Relaxed structures: TiS

The crystal structure of TiS was changed from R-3m to P-6m2, wurtzite or NiAs type. The composition was held, and the atoms and the lattice relaxed within each structure's symmetry.

TiS (R-3m), unstable to distortion according to a learned potential, relaxed in PBEsol (VASP):
{"group": "R-3m", "cell": {"a": 3.393, "c": 26.437}, "sites": [["S", "3a", 0, 0, 0], ["S", "6c", 0, 0, 0.2233], ["Ti", "3b", 0, 0, 0.5], ["Ti", "6c", 0, 0, 0.382]]}

TiS (P63mc), unstable to distortion according to a learned potential, relaxed in PBEsol (VASP):
{"group": "P6_3mc", "cell": {"a": 3.427, "c": 7.146}, "sites": [["S", "2b", "1/3", "2/3", 0.35], ["Ti", "2b", "1/3", "2/3", 0.026]]}
